Relaxed structures: Mg2SiO4

One point defect at a time was put into Mg2SiO4: O vacancy; Si vacancy; Mg vacancy. The perfect cell has 28 atoms. Its lattice was held, and the atoms relaxed.

A neutral O vacancy in Mg2SiO4 (Fd-3m), 28-atom cell, relaxed in PBE (VASP):
27
Lattice="4.0709 -2.8786 2.8786 -4.0709 -2.8786 2.8786 0 -5.7571 -5.7571" pbc="T T T"
Mg -1.027 -5.788 -4.336
O 1.047 -5.753 -4.237
Si 0.008 -8.626 -2.88
O -0.969 -7.253 -2.873
Mg -3.056 -7.187 -2.866
O 2.999 -7.134 -2.857
Si 2.026 -5.76 -2.867
Si -0.048 -2.945 -2.878
O 0.974 -8.627 -1.5
O 1.05 -5.769 -1.496
Mg -1.035 -5.779 -1.413
O -3.075 -5.742 -1.393
O -1.074 -7.272 0.005
Mg 0.984 -7.206 0.015
Mg 1.036 -4.306 -0.014
O -1.052 -4.25 -0.02
Si -2.03 -2.881 -0.011
O -1.061 -1.505 -0.005
O -3.078 -5.741 1.376
Mg -1.015 -5.749 1.444
O -2.993 -2.864 1.369
O 1.08 -5.757 1.487
O 0.976 -2.869 1.509
O -0.962 -7.237 2.873
Mg -3.048 -4.319 2.863
O -0.963 -4.235 2.884
Mg -1.007 -5.761 4.306

A neutral Si vacancy in Mg2SiO4 (Fd-3m), 28-atom cell, relaxed in PBE (VASP):
{"group": "P-4m2", "cell": {"a": 5.757, "c": 8.142}, "sites": [["Mg", "4j", 0, 0.2599, 0.8807], ["Mg", "4k", 0.2878, 0.5, 0.6402], ["O", "4j", 0, 0.2551, 0.1406], ["O", "4j", 0, 0.3579, 0.6438], ["O", "4k", 0.2372, 0.5, 0.3709], ["O", "4k", 0.2634, 0.5, 0.8892], ["Si", "1b", 0.5, 0.5, 0], ["Si", "2g", 0, 0.5, 0.2554]]}

A neutral Mg vacancy in Mg2SiO4 (Fd-3m), 28-atom cell, spin-polarized, relaxed in PBE (VASP):
{"group": "P2/m", "cell": {"a": 5.757, "b": 5.757, "c": 8.142, "beta": 90.0}, "sites": [["Mg", "1a", 0, 0, 0], ["Mg", "1d", 0.5, 0, 0], ["Mg", "1f", 0, 0.5, 0.5], ["Mg", "4o", 0.2684, 0.2536, 0.2605], ["O", "2m", 0.0014, 0, 0.2499], ["O", "2m", 0.4795, 0, 0.7447], ["O", "2n", 0.0037, 0.5, 0.7585], ["O", "2n", 0.4784, 0.5, 0.7659], ["O", "4o", 0.2325, 0.2309, 0.5111], ["O", "4o", 0.2484, 0.2613, 0.9984], ["Si", "2m", 0.2363, 0, 0.6331], ["Si", "2n", 0.2392, 0.5, 0.8801]]}
